ZrTaSnS6 (P3m1)

ZrTaSnS6 was built from ZrTaSnSe6 (P3m1; itself made from SnSe2 by substitution) by replacing Se by S.

How was it computed?
r2SCAN+D3(BJ): meta-GGA DFT, gave the structure
HSE06+D3(BJ): hybrid DFT, relaxed for itself
rVV10: plane-wave DFT, relaxed for itself

Computing times, on virtual CPUs of a shared AMD EPYC server
Method | k-points | One run
r2SCAN+D3(BJ) | 10×10×2 | 53 s on 1 CPU
rVV10 | 10×10×2 | 31 s on 1 CPU
r2SCAN | 10×10×2 | 87 s on 1 CPU
HSE12s+SOC | 10×10×2 | 4.1 min on 16 CPUs
HSE06+D3(BJ) | 10×10×2 | 75 s on 4 CPUs
One run is the wall time to compute the 9-atom cell from scratch, at fixed geometry with those k-points, plus any analysis of its bands, orbitals and charges, which differs between methods.

The formation energy's elemental references include the S8 molecule. HSE06+D3(BJ): In tests on layered crystals, this functional made a layer's own lattice about 1% too small, and put the layers about 3% too close. HSE06+D3(BJ) tends to make a metal's bands too wide and its moments too large, so a GGA is often nearer to measurement. The density of states is a broadened average over interpolated bands, and can be 20% or more from the value at the Fermi level itself.

Where are the atoms?
Trigonal, P3m1 (No. 156), with a = 3.565 Å, c = 17.666 Å
S 1c (2/3, 1/3, 0.2507), 1b (1/3, 2/3, 0.0818), 1c (2/3, 1/3, 0.5864), 1b (1/3, 2/3, 0.4199), 1c (2/3, 1/3, 0.9131), 1b (1/3, 2/3, 0.7481)
Zr 1a (0, 0, 0.9975)
Sn 1a (0, 0, 0.3352)
Ta 1a (0, 0, 0.6672)

What does the calculation predict?
Property | Method and value
Formation energy (eV/atom) | r2SCAN+D3(BJ) gives −1.210, HSE06+D3(BJ) gives −1.202, rVV10 gives −1.078
Volume per atom (Å³) | r2SCAN+D3(BJ) gives 21.61, HSE06+D3(BJ) gives 20.28, rVV10 gives 22.15
Bulk modulus (GPa) | HSE06+D3(BJ) gives 49, rVV10 gives 41
Density of states at E_F (states/eV per atom) | r2SCAN+D3(BJ) gives 0.28, HSE06+D3(BJ) gives 0.22, rVV10 gives 0.31
Shear modulus (GPa) | HSE06+D3(BJ) gives 33, rVV10 gives 25

It has no band gap in r2SCAN+D3(BJ), and the states at the Fermi level are mainly Ta d. It has none in HSE12s+SOC or HSE06+D3(BJ) either.

What is known of its stability?
At 0 K, r2SCAN+D3(BJ) finds no imaginary vibration at the zone centre.